Relaxed structures: Nb3B4

Shear strain was applied to Nb3B4 between [010] and [100]. The strain is the decrease of the right angle between them, in hundredths of a radian. Only the atoms relaxed in the strained cells.

Nb3B4 (Immm), relaxed in r2SCAN-L (VASP):
{"group": "Immm", "cell": {"a": 3.142, "b": 3.31, "c": 14.095}, "sites": [["B", "4i", 0, 0, 0.4359], ["B", "4j", 0, 0.5, 0.1321], ["Nb", "2a", 0, 0, 0], ["Nb", "4j", 0, 0.5, 0.315]]}

Nb3B4 (Immm), +1.5% shear strain between [010] and [100], relaxed in r2SCAN (VASP):
{"group": "C2/m", "cell": {"a": 4.525, "b": 14.095, "c": 3.144, "beta": 133.15}, "sites": [["B", "4g", 0, 0.4358, 0], ["B", "4h", 0, 0.3678, 0.5], ["Nb", "2a", 0, 0, 0], ["Nb", "4h", 0, 0.1849, 0.5]]}

Nb3B4 (Immm), +1.5% shear strain between [010] and [100], relaxed in PBEsol (GPAW):
{"group": "C2/m", "cell": {"a": 4.494, "b": 14.018, "c": 3.128, "beta": 133.25}, "sites": [["B", "4g", 0, 0.4356, 0], ["B", "4h", 0, 0.3675, 0.5], ["Nb", "2a", 0, 0, 0], ["Nb", "4h", 0, 0.1852, 0.5]]}

Nb3B4 (Immm), +1.5% shear strain between [010] and [100], relaxed in r2SCAN-L (VASP):
{"group": "C2/m", "cell": {"a": 4.53, "b": 14.095, "c": 3.142, "beta": 133.06}, "sites": [["B", "4g", 0, 0.4359, 0], ["B", "4h", 0, 0.3679, 0.5], ["Nb", "2a", 0, 0, 0], ["Nb", "4h", 0, 0.185, 0.5]]}

Nb3B4 (Immm), +3% shear strain between [010] and [100], relaxed in r2SCAN (VASP):
{"group": "C2/m", "cell": {"a": 4.49, "b": 14.095, "c": 3.144, "beta": 132.7}, "sites": [["B", "4g", 0, 0.4358, 0], ["B", "4h", 0, 0.3678, 0.5], ["Nb", "2a", 0, 0, 0], ["Nb", "4h", 0, 0.1849, 0.5]]}

Nb3B4 (Immm), +3% shear strain between [010] and [100], relaxed in PBEsol (GPAW):
{"group": "C2/m", "cell": {"a": 4.46, "b": 14.018, "c": 3.128, "beta": 132.8}, "sites": [["B", "4g", 0, 0.4356, 0], ["B", "4h", 0, 0.3676, 0.5], ["Nb", "2a", 0, 0, 0], ["Nb", "4h", 0, 0.1852, 0.5]]}

Nb3B4 (Immm), +3% shear strain between [010] and [100], relaxed in r2SCAN-L (VASP):
{"group": "C2/m", "cell": {"a": 4.496, "b": 14.095, "c": 3.143, "beta": 132.61}, "sites": [["B", "4g", 0, 0.4359, 0], ["B", "4h", 0, 0.368, 0.5], ["Nb", "2a", 0, 0, 0], ["Nb", "4h", 0, 0.185, 0.5]]}

Nb3B4 (Immm), +4.5% shear strain between [010] and [100], relaxed in r2SCAN (VASP):
{"group": "C2/m", "cell": {"a": 4.456, "b": 14.095, "c": 3.145, "beta": 132.25}, "sites": [["B", "4g", 0, 0.4357, 0], ["B", "4h", 0, 0.3679, 0.5], ["Nb", "2a", 0, 0, 0], ["Nb", "4h", 0, 0.185, 0.5]]}

Nb3B4 (Immm), +4.5% shear strain between [010] and [100], relaxed in PBEsol (GPAW):
{"group": "C2/m", "cell": {"a": 4.426, "b": 14.018, "c": 3.129, "beta": 132.35}, "sites": [["B", "4g", 0, 0.4356, 0], ["B", "4h", 0, 0.3677, 0.5], ["Nb", "2a", 0, 0, 0], ["Nb", "4h", 0, 0.1852, 0.5]]}

Nb3B4 (Immm), +4.5% shear strain between [010] and [100], relaxed in r2SCAN-L (VASP):
{"group": "C2/m", "cell": {"a": 4.461, "b": 14.095, "c": 3.143, "beta": 132.16}, "sites": [["B", "4g", 0, 0.4358, 0], ["B", "4h", 0, 0.3681, 0.5], ["Nb", "2a", 0, 0, 0], ["Nb", "4h", 0, 0.1851, 0.5]]}
